Relaxed structures: CdZnTe2

In CdZnTe2, every Te atom was replaced by S or Se. Each began in the structure of CdZnTe2, and the atoms and the lattice relaxed within its symmetry.

CdZnS2 (P3m1), relaxed in PBEsol:
{"group": "P3m1", "cell": {"a": 3.933, "c": 19.59}, "sites": [["Cd", "1b", "1/3", "2/3", 0.3314], ["Cd", "1c", "2/3", "1/3", 0.1526], ["Cd", "1c", "2/3", "1/3", 0.51], ["S", "1b", "1/3", "2/3", 0.2038], ["S", "1b", "1/3", "2/3", 0.5607], ["S", "1b", "1/3", "2/3", 0.8695], ["S", "1c", "2/3", "1/3", 0.0244], ["S", "1c", "2/3", "1/3", 0.3825], ["S", "1c", "2/3", "1/3", 0.7147], ["Zn", "1b", "1/3", "2/3", 0.6789], ["Zn", "1b", "1/3", "2/3", 0.9882], ["Zn", "1c", "2/3", "1/3", 0.8334]]}

CdZnSe2 (P3m1), relaxed in PBEsol:
{"group": "P3m1", "cell": {"a": 4.123, "c": 20.516}, "sites": [["Cd", "1b", "1/3", "2/3", 0.3315], ["Cd", "1c", "2/3", "1/3", 0.1537], ["Cd", "1c", "2/3", "1/3", 0.5091], ["Se", "1b", "1/3", "2/3", 0.2041], ["Se", "1b", "1/3", "2/3", 0.5591], ["Se", "1b", "1/3", "2/3", 0.87], ["Se", "1c", "2/3", "1/3", 0.0258], ["Se", "1c", "2/3", "1/3", 0.3817], ["Se", "1c", "2/3", "1/3", 0.7141], ["Zn", "1b", "1/3", "2/3", 0.678], ["Zn", "1b", "1/3", "2/3", 0.9893], ["Zn", "1c", "2/3", "1/3", 0.8335]]}
